Relaxed structures: CaAl2

In CaAl2, every Ca atom was replaced by Sc, Y or La. Each began in the structure of CaAl2, and the atoms and the lattice relaxed within its symmetry.

LaAl2 (Fd-3m), held on the lattice of CaAl2, relaxed in PBE (GPAW):
{"group": "Fd-3m", "origin": 2, "cell": {"a": 8.026}, "sites": [["Al", "16d", 0, 0, 0.5], ["La", "8a", 0.125, 0.125, 0.125]]}
